Relaxed structures: UPdGa

One point defect at a time was put into UPdGa: Ga vacancy; Pd vacancy (next to 6 Ga and 3 U); U vacancy. The perfect cell has 27 atoms. In each cell the atoms and the lattice relaxed.

UPdGa (P31m), spin-polarized, relaxed in PBEsol:
{"group": "P31m", "cell": {"a": 6.767, "c": 4.19}, "sites": [["Ga", "3c", 0, 0.7627, 0.9999], ["Pd", "1a", 0, 0, 0.5], ["Pd", "2b", "1/3", "2/3", 0.0001], ["U", "3c", 0, 0.4307, 0.5]]}

A neutral Ga vacancy in UPdGa (P31m), 27-atom cell, spin-polarized, relaxed in PBEsol:
26
Lattice="3.3076 -5.729 -4.2695 -6.6619 -0.029 -4.2667 3.356 5.7549 -4.2667" pbc="T T T"
U -1.481 -2.506 -10.682
Pd -0.004 0.007 -10.677
U 2.911 0.03 -10.682
U -1.459 2.527 -10.712
Ga 0.78 -1.35 -8.553
Ga -1.591 -0.005 -8.567
Ga 0.8 1.375 -8.567
Ga -2.554 -4.388 -8.516
Ga 5.078 0.018 -8.516
Ga -2.517 4.359 -8.521
U 1.854 -3.211 -6.367
U -1.438 -2.464 -6.415
U -3.772 -0.036 -6.376
Pd -0.015 0.026 -6.439
U 2.853 0.013 -6.415
U -1.425 2.468 -6.393
U 1.918 3.249 -6.376
Pd -0.004 -3.781 -4.271
Pd -3.309 -1.905 -4.251
Pd 3.276 -1.887 -4.271
Ga -1.458 -0.07 -4.255
Ga 0.79 1.228 -4.255
Pd -3.304 1.879 -4.28
Pd 3.305 1.913 -4.251
Pd 0.025 3.801 -4.28
Pd -0.016 0.028 -2.086

A neutral Pd vacancy (next to 6 Ga and 3 U) in UPdGa (P31m), 27-atom cell, spin-polarized, relaxed in PBEsol:
{"group": "R3m", "cell": {"a": 11.626, "c": 12.568}, "sites": [["Ga", "9b", 0.0763, 0.1526, 0.3295], ["Ga", "9b", 0.0781, 0.1562, 0.9999], ["Ga", "9b", 0.0801, 0.1601, 0.6705], ["Pd", "3a", 0, 0, 0.5032], ["Pd", "3a", 0, 0, 0.8325], ["Pd", "18c", 0.001, 0.3354, 0.9999], ["U", "9b", 0.188, 0.3761, 0.5015], ["U", "9b", 0.1893, 0.3786, 0.1658], ["U", "9b", 0.1996, 0.3992, 0.8321]]}

A neutral Pd vacancy (next to 6 Ga and 3 U) in UPdGa (P31m), 27-atom cell, spin-polarized, relaxed in r2SCAN:
{"group": "R3m", "cell": {"a": 12.088, "c": 12.499}, "sites": [["Ga", "9b", 0.0761, 0.1521, 0.3308], ["Ga", "9b", 0.0777, 0.1554, 0.9998], ["Ga", "9b", 0.0793, 0.1586, 0.6692], ["Pd", "3a", 0, 0, 0.5028], ["Pd", "3a", 0, 0, 0.8321], ["Pd", "18c", 0.0003, 0.3348, 0], ["U", "9b", 0.1894, 0.3787, 0.501], ["U", "9b", 0.1895, 0.379, 0.1664], ["U", "9b", 0.1971, 0.3943, 0.8323]]}

A neutral U vacancy in UPdGa (P31m), 27-atom cell, spin-polarized, relaxed in PBEsol:
26
Lattice="3.3602 -5.82 -4.1573 -6.7455 -0.0154 -4.1561 3.3861 5.8341 -4.1561" pbc="T T T"
U -1.454 -2.496 -10.39
Pd 0.028 -0.048 -10.398
U 2.889 0.011 -10.39
Ga -1.592 0.015 -8.351
Ga 0.782 1.386 -8.351
Ga -2.534 4.389 -8.437
Ga -2.603 -4.449 -8.269
Ga 0.796 -1.379 -8.3
Ga 5.155 0.03 -8.269
Pd -3.364 -1.947 -8.207
Pd 3.368 1.94 -8.207
U -3.828 0.034 -6.259
U -1.452 2.515 -6.305
U 1.884 3.332 -6.259
U 1.896 -3.283 -6.172
U -1.394 -2.537 -6.21
U 2.894 -0.061 -6.21
Pd -0.006 0.011 -6.233
Pd -3.367 -1.939 -4.241
Ga -1.6 -0.006 -4.165
Ga 0.805 1.382 -4.165
Pd -3.356 1.946 -4.173
Pd 3.363 1.947 -4.241
Pd -0.007 3.88 -4.173
Ga 0.827 -1.433 -4.043
Pd -0.031 0.054 -2.076
